Relaxed structures: Nb2TiMoC4

One point defect at a time was put into Nb2TiMoC4: Nb-on-Ti antisite; Ti-on-Nb antisite (site 2 of 2). The perfect cell has 32 atoms. Its lattice was held, and the atoms relaxed.

Nb2TiMoC4 (I-4m2), relaxed in r2SCAN+SOC:
{"group": "I-4m2", "cell": {"a": 4.414, "c": 8.814}, "sites": [["C", "4e", 0, 0, 0.2509], ["C", "4f", 0, 0.5, 0.0039], ["Mo", "2a", 0, 0, 0], ["Nb", "2b", 0, 0, 0.5], ["Nb", "2d", 0, 0.5, 0.75], ["Ti", "2c", 0, 0.5, 0.25]]}

A neutral Nb-on-Ti antisite in Nb2TiMoC4 (I-4m2), 32-atom cell, relaxed in r2SCAN:
{"group": "I-42m", "cell": {"a": 6.242, "c": 17.629}, "sites": [["C", "4e", 0, 0, 0.1233], ["C", "4e", 0, 0, 0.3753], ["C", "8h", 0, 0.5, 0.1271], ["C", "8i", 0.2472, 0.2472, 0.0004], ["C", "8i", 0.2498, 0.2498, 0.7501], ["Mo", "8i", 0.2377, 0.2377, 0.8745], ["Nb", "2b", 0, 0, 0.5], ["Nb", "4c", 0, 0.5, 0], ["Nb", "4e", 0, 0, 0.2516], ["Nb", "8i", 0.249, 0.249, 0.1257], ["Ti", "2a", 0, 0, 0], ["Ti", "4d", 0, 0.5, 0.25]]}

A neutral Nb-on-Ti antisite in Nb2TiMoC4 (I-4m2), 32-atom cell, relaxed in PBEsol:
{"group": "I-42m", "cell": {"a": 6.198, "c": 17.503}, "sites": [["C", "4e", 0, 0, 0.1232], ["C", "4e", 0, 0, 0.3752], ["C", "8h", 0, 0.5, 0.1271], ["C", "8i", 0.2469, 0.2469, 0.0002], ["C", "8i", 0.2498, 0.2498, 0.7503], ["Mo", "8i", 0.2414, 0.2414, 0.8745], ["Nb", "2b", 0, 0, 0.5], ["Nb", "4c", 0, 0.5, 0], ["Nb", "4e", 0, 0, 0.251], ["Nb", "8i", 0.2482, 0.2482, 0.1256], ["Ti", "2a", 0, 0, 0], ["Ti", "4d", 0, 0.5, 0.25]]}

A neutral Nb-on-Ti antisite in Nb2TiMoC4 (I-4m2), 32-atom cell, relaxed in r2SCAN+SOC:
{"group": "I-42m", "cell": {"a": 6.242, "c": 17.629}, "sites": [["C", "4e", 0, 0, 0.1233], ["C", "4e", 0, 0, 0.3753], ["C", "8h", 0, 0.5, 0.1271], ["C", "8i", 0.2471, 0.2471, 0.0005], ["C", "8i", 0.2497, 0.2497, 0.7501], ["Mo", "8i", 0.2378, 0.2378, 0.8745], ["Nb", "2b", 0, 0, 0.5], ["Nb", "4c", 0, 0.5, 0], ["Nb", "4e", 0, 0, 0.2516], ["Nb", "8i", 0.249, 0.249, 0.1257], ["Ti", "2a", 0, 0, 0], ["Ti", "4d", 0, 0.5, 0.25]]}

A neutral Ti-on-Nb antisite (site 2 of 2) in Nb2TiMoC4 (I-4m2), 32-atom cell, relaxed in r2SCAN:
{"group": "I-42m", "cell": {"a": 6.242, "c": 17.629}, "sites": [["C", "4e", 0, 0, 0.124], ["C", "4e", 0, 0, 0.3773], ["C", "8h", 0, 0.5, 0.1253], ["C", "8i", 0.2474, 0.2474, 0.4982], ["C", "8i", 0.25, 0.25, 0.752], ["Mo", "4c", 0, 0.5, 0], ["Mo", "4e", 0, 0, 0.2487], ["Nb", "2a", 0, 0, 0], ["Nb", "4d", 0, 0.5, 0.25], ["Nb", "8i", 0.2486, 0.2486, 0.6244], ["Ti", "2b", 0, 0, 0.5], ["Ti", "8i", 0.2491, 0.2491, 0.3758]]}

A neutral Ti-on-Nb antisite (site 2 of 2) in Nb2TiMoC4 (I-4m2), 32-atom cell, relaxed in PBEsol:
{"group": "I-42m", "cell": {"a": 6.198, "c": 17.503}, "sites": [["C", "4e", 0, 0, 0.1244], ["C", "4e", 0, 0, 0.377], ["C", "8h", 0, 0.5, 0.125], ["C", "8i", 0.2472, 0.2472, 0.4982], ["C", "8i", 0.25, 0.25, 0.752], ["Mo", "4c", 0, 0.5, 0], ["Mo", "4e", 0, 0, 0.2493], ["Nb", "2a", 0, 0, 0], ["Nb", "4d", 0, 0.5, 0.25], ["Nb", "8i", 0.2488, 0.2488, 0.6245], ["Ti", "2b", 0, 0, 0.5], ["Ti", "8i", 0.2492, 0.2492, 0.3756]]}

A neutral Ti-on-Nb antisite (site 2 of 2) in Nb2TiMoC4 (I-4m2), 32-atom cell, relaxed in r2SCAN+SOC:
{"group": "I-42m", "cell": {"a": 6.242, "c": 17.629}, "sites": [["C", "4e", 0, 0, 0.1239], ["C", "4e", 0, 0, 0.3773], ["C", "8h", 0, 0.5, 0.1253], ["C", "8i", 0.2474, 0.2474, 0.4982], ["C", "8i", 0.25, 0.25, 0.752], ["Mo", "4c", 0, 0.5, 0], ["Mo", "4e", 0, 0, 0.2487], ["Nb", "2a", 0, 0, 0], ["Nb", "4d", 0, 0.5, 0.25], ["Nb", "8i", 0.2486, 0.2486, 0.6244], ["Ti", "2b", 0, 0, 0.5], ["Ti", "8i", 0.249, 0.249, 0.3758]]}
